Relaxed structures: Fe2Pt3Ni3

One point defect at a time was put into Fe2Pt3Ni3: Pt vacancy (next to 4 Fe, 6 Ni and 2 Pt); Ni-on-Pt antisite (next to 4 Fe, 4 Ni and 4 Pt). The perfect cell has 32 atoms. Its lattice was held, and the atoms relaxed.

Fe2Pt3Ni3 (F222), spin-polarized, relaxed in r2SCAN:
{"group": "F222", "cell": {"a": 7.569, "b": 7.569, "c": 14.437}, "sites": [["Fe", "16k", 0.007, 0.2429, 0.375], ["Ni", "4b", 0, 0, 0.5], ["Ni", "4c", 0.25, 0.25, 0.25], ["Ni", "16k", 0.2449, 0.0052, 0.375], ["Pt", "4a", 0, 0, 0], ["Pt", "4d", 0.25, 0.25, 0.75], ["Pt", "8g", 0, 0, 0.2478], ["Pt", "8h", 0.25, 0.25, 0.5021]]}

Fe2Pt3Ni3 (started in F222), spin-polarized, relaxed in PBEsol (doubtful: it relaxed to a cell whose proportions differ from the given one's by over 8%):
{"group": "I4_122", "cell": {"a": 5.303, "c": 14.356}, "sites": [["Fe", "8f", 0.2345, 0.25, 0.625], ["Ni", "4b", 0, 0, 0.5], ["Ni", "8f", 0.2392, 0.75, 0.625], ["Pt", "4a", 0, 0, 0], ["Pt", "8c", 0, 0, 0.2474]]}

Fe2Pt3Ni3 (started in F222), spin-polarized, relaxed in r2SCAN+rVV10:
{"group": "I4_122", "cell": {"a": 5.334, "c": 14.382}, "sites": [["Fe", "8f", 0.2355, 0.25, 0.625], ["Ni", "4b", 0, 0, 0.5], ["Ni", "8f", 0.2396, 0.75, 0.625], ["Pt", "4a", 0, 0, 0], ["Pt", "8c", 0, 0, 0.2477]]}

A neutral Pt vacancy (next to 4 Fe, 6 Ni and 2 Pt) in Fe2Pt3Ni3 (F222), 32-atom cell, spin-polarized, relaxed in r2SCAN:
31
Lattice="-5.3524 -5.3524 0 5.3524 -5.3524 0 -2.6762 -2.6762 7.2185" pbc="T T T"
Pt 0 -8.029 0.039
Ni 2.681 -8.009 0.005
Pt -0.066 -5.355 0
Pt -5.286 -5.35 0
Pt 0 -2.676 0.027
Ni 2.672 -2.696 0.005
Fe -1.493 -6.629 1.722
Fe -3.859 -4.076 1.722
Ni -1.4 -9.375 1.805
Ni -3.945 -6.684 1.781
Ni 1.4 -6.682 1.805
Fe 3.945 -6.687 1.816
Ni -1.407 -4.021 1.781
Fe 1.408 -4.017 1.816
Ni -2.676 -5.352 3.546
Ni -2.676 -10.705 3.624
Pt -2.68 -8.023 3.642
Pt 0 -8.029 3.575
Pt -5.347 -5.354 3.574
Pt -0.006 -5.351 3.574
Pt -2.673 -2.682 3.642
Pt -5.352 -8.029 3.684
Ni -1.34 -9.421 5.414
Ni -4.028 -6.632 5.436
Fe -1.329 -6.631 5.406
Ni 1.34 -6.636 5.414
Fe -4.023 -4.074 5.406
Ni -1.325 -4.073 5.436
Fe -4.083 -9.404 5.495
Fe -6.621 -6.653 5.495
Pt 0 -8.029 7.19

A neutral Pt vacancy (next to 4 Fe, 6 Ni and 2 Pt) in Fe2Pt3Ni3 (F222), 32-atom cell, spin-polarized, relaxed in PBEsol (doubtful: it relaxed to a cell whose proportions differ from the given one's by over 8%):
31
Lattice="-5.3033 -5.3033 0 5.3033 -5.3033 0 -2.6517 -2.6517 7.1781" pbc="T T T"
Pt 0 -7.955 0.044
Ni 2.656 -7.947 0.006
Pt -5.232 -5.302 -0.001
Pt -0.071 -5.304 -0.001
Pt 0 -2.652 0.031
Ni 2.648 -2.66 0.006
Fe -1.486 -6.567 1.716
Fe -3.817 -4.04 1.716
Ni -1.389 -9.29 1.791
Ni -3.911 -6.627 1.771
Ni 1.389 -6.62 1.791
Fe 3.9 -6.625 1.802
Ni -1.392 -3.98 1.771
Fe 1.404 -3.982 1.802
Pt 0 -7.955 3.549
Pt -5.295 -5.305 3.549
Pt -0.008 -5.302 3.549
Ni -2.652 -10.607 3.611
Pt -5.303 -7.955 3.637
Pt -2.656 -7.949 3.63
Ni -2.652 -5.303 3.551
Pt -2.647 -2.657 3.63
Ni -1.326 -9.338 5.387
Ni -3.996 -6.572 5.407
Fe -1.317 -6.56 5.377
Ni 1.326 -6.571 5.387
Fe -3.986 -4.046 5.377
Ni -1.308 -4.034 5.407
Fe -4.046 -9.321 5.457
Fe -6.56 -6.589 5.457
Pt 0 -7.955 7.141

A neutral Pt vacancy (next to 4 Fe, 6 Ni and 2 Pt) in Fe2Pt3Ni3 (F222), 32-atom cell, spin-polarized, relaxed in r2SCAN+rVV10:
31
Lattice="-5.334 -5.334 0 5.334 -5.334 0 -2.667 -2.667 7.1909" pbc="T T T"
Pt 0 -8.001 0.041
Ni 2.672 -7.984 0.005
Pt -5.268 -5.332 -0.001
Pt -0.066 -5.336 -0.001
Pt 0 -2.667 0.028
Ni 2.662 -2.684 0.005
Fe -1.492 -6.604 1.715
Fe -3.842 -4.064 1.715
Ni -1.396 -9.343 1.797
Ni -3.931 -6.66 1.773
Ni 1.396 -6.659 1.797
Fe 3.929 -6.664 1.808
Ni -1.403 -4.008 1.773
Fe 1.405 -4.004 1.808
Ni -2.667 -5.334 3.54
Ni -2.667 -10.668 3.612
Pt -2.671 -7.996 3.631
Pt 0 -8.001 3.559
Pt -5.328 -5.335 3.558
Pt -0.006 -5.333 3.558
Pt -2.663 -2.672 3.631
Pt -5.334 -8.001 3.661
Ni -1.335 -9.39 5.394
Ni -4.017 -6.612 5.417
Fe -1.324 -6.607 5.385
Ni 1.335 -6.612 5.394
Fe -4.01 -4.061 5.385
Ni -1.317 -4.056 5.417
Fe -4.073 -9.369 5.476
Fe -6.595 -6.633 5.476
Pt 0 -8.001 7.159

A neutral Ni-on-Pt antisite (next to 4 Fe, 4 Ni and 4 Pt) in Fe2Pt3Ni3 (F222), 32-atom cell, spin-polarized, relaxed in r2SCAN:
{"group": "C222", "cell": {"a": 7.569, "b": 14.437, "c": 7.569}, "sites": [["Fe", "8l", 0.0065, 0.124, 0.2485], ["Fe", "8l", 0.0073, 0.3755, 0.2562], ["Ni", "2a", 0, 0, 0], ["Ni", "2c", 0, 0.5, 0.5], ["Ni", "2d", 0, 0, 0.5], ["Ni", "4k", 0.25, 0.25, 0.2501], ["Ni", "8l", 0.2449, 0.1245, 0.0053], ["Ni", "8l", 0.2495, 0.3757, 0.4953], ["Pt", "2b", 0, 0.5, 0], ["Pt", "4g", 0, 0.2513, 0], ["Pt", "4h", 0, 0.2488, 0.5], ["Pt", "4k", 0.25, 0.25, 0.7501], ["Pt", "8l", 0.2445, 0.002, 0.7456]]}

A neutral Ni-on-Pt antisite (next to 4 Fe, 4 Ni and 4 Pt) in Fe2Pt3Ni3 (F222), 32-atom cell, spin-polarized, relaxed in PBEsol (doubtful: it relaxed to a cell whose proportions differ from the given one's by over 8%):
{"group": "C222", "cell": {"a": 7.5, "b": 14.356, "c": 7.5}, "sites": [["Fe", "8l", 0.0073, 0.124, 0.2481], ["Fe", "8l", 0.008, 0.3755, 0.2566], ["Ni", "2a", 0, 0, 0], ["Ni", "2c", 0, 0.5, 0.5], ["Ni", "2d", 0, 0, 0.5], ["Ni", "4k", 0.25, 0.25, 0.2501], ["Ni", "8l", 0.2447, 0.1245, 0.0056], ["Ni", "8l", 0.2493, 0.3756, 0.4949], ["Pt", "2b", 0, 0.5, 0], ["Pt", "4g", 0, 0.2516, 0], ["Pt", "4h", 0, 0.2487, 0.5], ["Pt", "4k", 0.25, 0.25, 0.7501], ["Pt", "8l", 0.2447, 0.0025, 0.7454]]}

A neutral Ni-on-Pt antisite (next to 4 Fe, 4 Ni and 4 Pt) in Fe2Pt3Ni3 (F222), 32-atom cell, spin-polarized, relaxed in r2SCAN+rVV10:
{"group": "C222", "cell": {"a": 7.543, "b": 14.382, "c": 7.543}, "sites": [["Fe", "8l", 0.0067, 0.1241, 0.2484], ["Fe", "8l", 0.0074, 0.3756, 0.2563], ["Ni", "2a", 0, 0, 0], ["Ni", "2c", 0, 0.5, 0.5], ["Ni", "2d", 0, 0, 0.5], ["Ni", "4k", 0.25, 0.25, 0.2501], ["Ni", "8l", 0.2448, 0.1245, 0.0054], ["Ni", "8l", 0.2496, 0.3757, 0.4952], ["Pt", "2b", 0, 0.5, 0], ["Pt", "4g", 0, 0.2515, 0], ["Pt", "4h", 0, 0.2488, 0.5], ["Pt", "4k", 0.25, 0.25, 0.7501], ["Pt", "8l", 0.2445, 0.0022, 0.7456]]}
